Relaxed structures: TeO2

In TeO2, every Te atom was replaced by Si or S. Each began in the structure of TeO2, and the atoms and the lattice relaxed within its symmetry.

TeO2 (Ima2), relaxed in HSE06 (VASP):
{"group": "Ima2", "cell": {"a": 6.874, "b": 13.162, "c": 4.547}, "sites": [["O", "4b", 0.25, 0.0151, 0.9274], ["O", "4b", 0.25, 0.2054, 0.0126], ["O", "8c", 0.0546, 0.6485, 0.1422], ["Te", "4b", 0.25, 0.1452, 0.6365], ["Te", "4b", 0.25, 0.6252, 0.4211]]}

TeO2 (Ima2), relaxed in PBEsol (VASP):
{"group": "Ima2", "cell": {"a": 6.915, "b": 13.045, "c": 4.306}, "sites": [["O", "4b", 0.25, 0.0132, 0.9582], ["O", "4b", 0.25, 0.2026, 0.0351], ["O", "8c", 0.056, 0.6475, 0.118], ["Te", "4b", 0.25, 0.1421, 0.6241], ["Te", "4b", 0.25, 0.6299, 0.4287]]}

TeO2 (Ima2), relaxed in SG4 (VASP):
{"group": "Ima2", "cell": {"a": 6.914, "b": 13.074, "c": 4.358}, "sites": [["O", "4b", 0.25, 0.0134, 0.5493], ["O", "4b", 0.25, 0.2027, 0.4665], ["O", "8c", 0.0557, 0.6484, 0.3781], ["Te", "4b", 0.25, 0.143, 0.8721], ["Te", "4b", 0.25, 0.6294, 0.0738]]}

SiO2 (Imma), unstable to distortion according to a learned potential, relaxed in HSE06 (VASP):
{"group": "Imma", "cell": {"a": 3.477, "b": 6.184, "c": 12.548}, "sites": [["O", "4e", 0, 0.25, 0.6907], ["O", "4e", 0, 0.25, 0.9737], ["O", "8h", 0, 0.0358, 0.16], ["Si", "4e", 0, 0.25, 0.0972], ["Si", "4e", 0, 0.25, 0.8354]]}

SiO2 (Imma), unstable to distortion according to a learned potential, relaxed in PBEsol (VASP):
{"group": "Imma", "cell": {"a": 3.473, "b": 6.209, "c": 12.627}, "sites": [["O", "4e", 0, 0.25, 0.6905], ["O", "4e", 0, 0.25, 0.9735], ["O", "8h", 0, 0.0358, 0.1613], ["Si", "4e", 0, 0.25, 0.0973], ["Si", "4e", 0, 0.25, 0.8358]]}

SiO2 (Imma), unstable to distortion according to a learned potential, relaxed in r2SCAN (VASP):
{"group": "Imma", "cell": {"a": 3.462, "b": 6.194, "c": 12.568}, "sites": [["O", "4e", 0, 0.25, 0.026], ["O", "4e", 0, 0.25, 0.3098], ["O", "8h", 0, 0.0359, 0.8394], ["Si", "4e", 0, 0.25, 0.1641], ["Si", "4e", 0, 0.25, 0.9024]]}

SiO2 (Imma), unstable to distortion according to a learned potential, relaxed in SG4 (VASP):
{"group": "Imma", "cell": {"a": 3.473, "b": 6.201, "c": 12.615}, "sites": [["O", "4e", 0, 0.25, 0.6905], ["O", "4e", 0, 0.25, 0.9735], ["O", "8h", 0, 0.0358, 0.1611], ["Si", "4e", 0, 0.25, 0.0972], ["Si", "4e", 0, 0.25, 0.8356]]}

SO2 (Ima2), relaxed in HSE06 (VASP):
{"group": "Ima2", "cell": {"a": 8.506, "b": 15.562, "c": 4.603}, "sites": [["O", "4b", 0.25, 0.0411, 0.6868], ["O", "4b", 0.25, 0.1569, 0.0412], ["O", "8c", 0.1074, 0.6523, 0.2212], ["S", "4b", 0.25, 0.1311, 0.7453], ["S", "4b", 0.25, 0.6314, 0.3663]]}

SO2 (Ima2), relaxed in PBEsol (VASP):
{"group": "Ima2", "cell": {"a": 8.016, "b": 14.654, "c": 4.534}, "sites": [["O", "4b", 0.25, 0.0331, 0.8095], ["O", "4b", 0.25, 0.1522, 0.4242], ["O", "8c", 0.097, 0.6578, 0.3014], ["S", "4b", 0.25, 0.1297, 0.7341], ["S", "4b", 0.25, 0.6353, 0.1472]]}

SO2 (Ima2), relaxed in r2SCAN (VASP):
{"group": "Ima2", "cell": {"a": 8.165, "b": 14.584, "c": 4.481}, "sites": [["O", "4b", 0.25, 0.0338, 0.6781], ["O", "4b", 0.25, 0.1524, 0.0648], ["O", "8c", 0.1007, 0.662, 0.2101], ["S", "4b", 0.25, 0.1299, 0.7535], ["S", "4b", 0.25, 0.6409, 0.3655]]}

SO2 (Ima2), relaxed in SG4 (VASP):
{"group": "Ima2", "cell": {"a": 8.511, "b": 16.157, "c": 4.789}, "sites": [["O", "4b", 0.25, 0.0399, 0.6852], ["O", "4b", 0.25, 0.1511, 0.0395], ["O", "8c", 0.1054, 0.6435, 0.223], ["S", "4b", 0.25, 0.1275, 0.7494], ["S", "4b", 0.25, 0.6213, 0.362]]}
